Tetragonal SrY2Ag2Au from first principles

This crystal was derived from CaY2Au3 (P4/mmm) by replacing 66.7% of the Au by Pt in an ordered pattern, then replacing Pt by Ag, then replacing Ca by Sr.

r2SCAN: meta-GGA DFT (our DFT code), gave the structure
HISS: hybrid DFT (our DFT code), relaxed for itself
PBEsol: plane-wave DFT (our DFT code), relaxed for itself

Computing times, on virtual CPUs of a shared AMD EPYC server
Method | k-points | One run
r2SCAN (our DFT code) | 6×6×6 | 1.8 min on 1 CPU
PBEsol (our DFT code) | 6×6×6 | 90 s on 1 CPU
MS-B86bl (VASP) | 6×6×6 | not given
r2SCAN+SOC (our DFT code) | 6×6×6 | 2 min on 4 CPUs
HISS (our DFT code) | 6×6×6 | 74 s on 16 CPUs
One run is the wall time to compute the 12-atom cell from scratch, at fixed geometry with those k-points, plus any analysis of its bands, orbitals and charges, which differs between methods.

HISS tends to make a metal's bands too wide and its moments too large, so a GGA is often nearer to measurement. HISS is a doubly range-separated hybrid on PBE, with exact exchange only at middle range. The density of states is a broadened average over interpolated bands, and can be 20% or more from the value at the Fermi level itself.

Property | Method and value
Formation energy (eV/atom) | r2SCAN gives −0.501, PBEsol gives −0.479
Volume per atom (Å³) | r2SCAN gives 25.09, HISS gives 25.67, PBEsol gives 24.24
Bulk modulus (GPa) | PBEsol gives 63
Density of states within 0.4 eV of E_F (states/eV per atom) | r2SCAN gives 0.65, HISS gives 0.56, PBEsol gives 0.69
Shear modulus (GPa) | PBEsol gives 28
Debye temperature from elasticity (K) | PBEsol gives 219

It has no band gap in r2SCAN. It has none in HISS either.

At 0 K, r2SCAN finds no imaginary vibration at the zone centre.

data_SrY2Ag2Au
_symmetry_space_group_name_H-M 'I4mm'
_symmetry_Int_Tables_number 107
_cell_length_a 5.19
_cell_length_b 5.19
_cell_length_c 22.354
_cell_angle_alpha 90
_cell_angle_beta 90
_cell_angle_gamma 90
loop_
_atom_site_label
_atom_site_fract_x
_atom_site_fract_y
_atom_site_fract_z
Sr1 0 0.5 0.4988
Y1 0 0.5 0.1713
Y2 0 0.5 0.3306
Au1 0 0 0.2513
Ag1 0 0 0.7489
Ag2 0 0 0.0976
Ag3 0 0 0.5987
Ag4 0 0 0.4038
Au2 0 0 0.898